Relaxed structures: V3P

In V3P, a fraction x of the P atoms was replaced by As. Every composition used one cell of 16 atoms with 4 of these sites, and the atoms and the lattice relaxed.

V3P (Pm-3n), relaxed in PBEsol (Quantum ESPRESSO):
{"group": "Pm-3n", "cell": {"a": 4.568}, "sites": [["P", "2a", 0, 0, 0], ["V", "6c", 0, 0.5, 0.25]]}

V12AsP3 (Fm-3), relaxed in PBEsol (Quantum ESPRESSO):
{"group": "Fm-3", "cell": {"a": 9.191}, "sites": [["As", "4a", 0, 0, 0], ["P", "4b", 0, 0, 0.5], ["P", "8c", 0.25, 0.25, 0.25], ["V", "48h", 0, 0.1261, 0.2532]]}

V6AsP (Pm-3), relaxed in r2SCAN (VASP):
{"group": "Pm-3", "cell": {"a": 4.659}, "sites": [["As", "1a", 0, 0, 0], ["P", "1b", 0.5, 0.5, 0.5], ["V", "6f", 0, 0.5, 0.2551]]}

V6AsP (Pm-3), relaxed in PBEsol (Quantum ESPRESSO):
{"group": "Pm-3", "cell": {"a": 4.623}, "sites": [["As", "1a", 0, 0, 0], ["P", "1b", 0.5, 0.5, 0.5], ["V", "6f", 0, 0.5, 0.2549]]}

V12As3P (Fm-3), relaxed in PBEsol (Quantum ESPRESSO):
{"group": "Fm-3", "cell": {"a": 9.299}, "sites": [["As", "4b", 0, 0, 0.5], ["As", "8c", 0.25, 0.25, 0.25], ["P", "4a", 0, 0, 0], ["V", "48h", 0, 0.2466, 0.1236]]}
